Relaxed structures: Mg3Zn4O7

In Mg3Zn4O7, one O atom in 14 (site 4 of 4) was replaced by N, F or Cl. All runs used one cell of 28 atoms, in which the atoms and the lattice relaxed.

Mg3Zn4O7 (Imm2), relaxed in r2SCAN:
{"group": "Imm2", "cell": {"a": 3.229, "b": 22.515, "c": 4.547}, "sites": [["Mg", "2b", 0, 0.5, 0.9979], ["Mg", "4d", 0, 0.2139, 0.9952], ["O", "2a", 0, 0, 0.2538], ["O", "4d", 0, 0.1433, 0.2498], ["O", "4d", 0, 0.2848, 0.2497], ["O", "4d", 0, 0.429, 0.2498], ["Zn", "4d", 0, 0.0714, 0.0018], ["Zn", "4d", 0, 0.3569, 0.0028]]}

N substituting for O (site 4 of 4) in Mg3Zn4O7 (Imm2), 1 in 14, spin-polarized, relaxed in r2SCAN:
28
Lattice="3.2089 0 -4.5873 3.2085 0 4.587 1.6042 -11.3102 2.2935" pbc="T T T"
Mg 4.816 -6.455 -2.255
O 3.208 0 -1.19
O 3.204 -6.432 -1.136
O 3.208 -3.247 -1.146
Zn 3.197 -8.053 -0.006
Mg 6.42 -4.855 0.039
Mg 3.206 -4.836 0.025
Zn 3.208 -1.626 -0.034
O 4.812 -8.063 1.147
O 1.615 -1.64 1.147
O 4.802 -1.644 1.147
O 1.605 -8.032 1.169
O 1.609 -4.868 1.163
O 4.809 -4.878 1.158
Mg 1.59 0 2.216
Mg 4.827 0 2.213
Zn 1.604 -9.676 2.275
Zn 4.812 -9.684 2.259
Mg 4.81 -6.474 2.318
Zn 4.802 -3.258 2.287
Zn 1.615 -3.25 2.291
O 3.22 -9.67 3.441
O 6.406 -9.666 3.44
O 3.213 -6.442 3.457
O 3.21 -3.278 3.463
N 3.21 0 3.531
Zn 3.22 -8.06 4.585
Zn 3.209 -1.634 4.568

N substituting for O (site 4 of 4) in Mg3Zn4O7 (Imm2), 1 in 14, spin-polarized, relaxed in PBEsol:
28
Lattice="3.2311 0 -4.5369 3.2308 0 4.5367 1.6154 -11.34 2.2684" pbc="T T T"
Mg 4.848 -6.479 -2.227
O 3.229 -6.452 -1.115
O 3.23 -3.244 -1.133
O 3.231 0 -1.145
Zn 3.228 -8.083 -0.007
Mg 6.464 -4.861 0.041
Mg 3.229 -4.841 0.032
Zn 3.23 -1.621 -0.016
O 1.616 -8.061 1.142
O 4.846 -8.096 1.136
O 1.611 -1.642 1.125
O 4.851 -1.646 1.125
O 1.618 -4.876 1.157
O 4.844 -4.888 1.154
Zn 1.616 -9.722 2.207
Mg 1.59 0 2.225
Mg 4.871 0 2.223
Zn 4.846 -9.719 2.253
Mg 4.845 -6.499 2.3
Zn 4.844 -3.257 2.261
Zn 1.618 -3.249 2.264
O 3.226 -9.698 3.393
O 6.466 -9.695 3.393
O 3.233 -6.464 3.425
O 3.232 -3.279 3.411
N 3.232 0 3.465
Zn 3.233 -8.091 4.533
Zn 3.231 -1.618 4.476

F substituting for O (site 4 of 4) in Mg3Zn4O7 (Imm2), 1 in 14, relaxed in r2SCAN:
28
Lattice="3.2518 0 -4.5741 3.2516 0 4.574 1.6258 -11.3735 2.287" pbc="T T T"
Mg 4.877 -6.466 -2.26
Mg 1.685 0 -2.337
Mg 4.819 0 -2.336
Zn 4.877 -9.53 -2.152
O 3.252 -3.271 -1.151
O 3.252 0 -1.174
O 3.251 -6.469 -1.147
Zn 3.248 -8.087 -0.004
Mg 3.252 -4.865 0.021
Mg 6.503 -4.908 0.027
Zn 3.252 -1.641 -0.04
Zn 6.503 -1.844 0.134
O 4.878 -8.103 1.136
O 1.626 -4.887 1.136
O 4.877 -4.904 1.14
O 1.644 -1.616 1.147
O 4.859 -1.621 1.15
O 1.625 -8.079 1.152
Zn 4.878 -9.732 2.247
Mg 4.878 -6.508 2.308
Zn 1.63 -3.273 2.284
Zn 4.873 -3.286 2.283
F 3.252 0 3.289
O 3.27 -9.757 3.433
O 6.485 -9.752 3.437
O 3.252 -6.487 3.423
O 3.251 -3.294 3.439
Zn 3.256 -8.101 4.571

F substituting for O (site 4 of 4) in Mg3Zn4O7 (Imm2), 1 in 14, relaxed in PBEsol:
28
Lattice="3.2565 0 -4.5716 3.2563 0 4.5715 1.6281 -11.3739 2.2857" pbc="T T T"
Mg 4.884 -6.471 -2.259
Mg 1.685 0 -2.331
Mg 4.828 0 -2.33
Zn 4.884 -9.522 -2.143
O 3.257 -3.262 -1.158
O 3.257 0 -1.166
O 3.255 -6.472 -1.143
Zn 3.253 -8.088 -0.006
Mg 3.257 -4.859 0.021
Mg 6.512 -4.903 0.027
Zn 3.257 -1.641 -0.041
Zn 6.512 -1.852 0.143
O 1.628 -8.089 1.143
O 4.885 -8.112 1.128
O 1.629 -4.884 1.138
O 4.883 -4.902 1.143
O 1.648 -1.619 1.141
O 4.864 -1.625 1.145
Zn 4.885 -9.733 2.245
Mg 4.885 -6.515 2.306
Zn 1.632 -3.273 2.281
Zn 4.881 -3.286 2.28
F 3.257 0 3.302
O 3.276 -9.755 3.427
O 6.492 -9.749 3.43
O 3.257 -6.49 3.424
O 3.256 -3.285 3.429
Zn 3.26 -8.101 4.567

Cl substituting for O (site 4 of 4) in Mg3Zn4O7 (Imm2), 1 in 14, relaxed in r2SCAN:
28
Lattice="3.286 0 -4.6054 3.2869 0 4.606 1.6435 -11.5331 2.303" pbc="T T T"
Mg 1.82 0 -2.539
Mg 4.748 0 -2.534
Mg 4.933 -6.492 -2.257
Zn 4.929 -9.419 -2.073
O 3.284 -6.533 -1.157
O 3.287 -3.32 -1.164
O 3.284 0 -1.241
Zn 3.287 -1.665 -0.078
Zn 3.275 -8.152 0.009
Mg 6.576 -5.041 0.047
Mg 3.286 -4.923 0.025
Zn 6.572 -2.114 0.23
O 4.931 -8.213 1.139
O 4.927 -5 1.146
O 1.647 -4.941 1.14
O 1.676 -1.699 1.145
O 1.643 -8.086 1.159
O 4.895 -1.714 1.152
Zn 4.93 -9.868 2.225
Mg 4.929 -6.61 2.328
Zn 4.919 -3.381 2.312
Zn 1.658 -3.339 2.319
O 3.319 -9.834 3.448
O 3.29 -6.593 3.443
O 6.539 -9.819 3.455
O 3.287 -3.447 3.462
Cl 3.285 0 3.581
Zn 3.302 -8.194 4.622

Cl substituting for O (site 4 of 4) in Mg3Zn4O7 (Imm2), 1 in 14, relaxed in PBEsol:
28
Lattice="3.287 0 -4.6016 3.2878 0 4.6021 1.6439 -11.5316 2.3011" pbc="T T T"
Mg 1.819 0 -2.539
Mg 4.751 0 -2.534
Mg 4.934 -6.497 -2.252
Zn 4.93 -9.424 -2.073
O 3.288 -3.311 -1.17
O 3.284 0 -1.231
O 3.283 -6.535 -1.15
Zn 3.288 -1.664 -0.081
Zn 3.277 -8.152 0.008
Mg 6.578 -5.034 0.049
Mg 3.287 -4.916 0.026
Zn 6.574 -2.107 0.228
O 4.932 -8.22 1.131
O 1.648 -4.937 1.145
O 1.68 -1.705 1.14
O 4.893 -1.72 1.147
O 1.644 -8.094 1.153
O 4.927 -4.997 1.151
Zn 4.932 -9.868 2.221
Mg 4.93 -6.616 2.327
Zn 4.921 -3.38 2.309
Zn 1.658 -3.338 2.316
O 3.324 -9.827 3.441
O 6.537 -9.812 3.448
O 3.292 -6.595 3.446
O 3.288 -3.438 3.454
Cl 3.286 0 3.592
Zn 3.302 -8.193 4.617
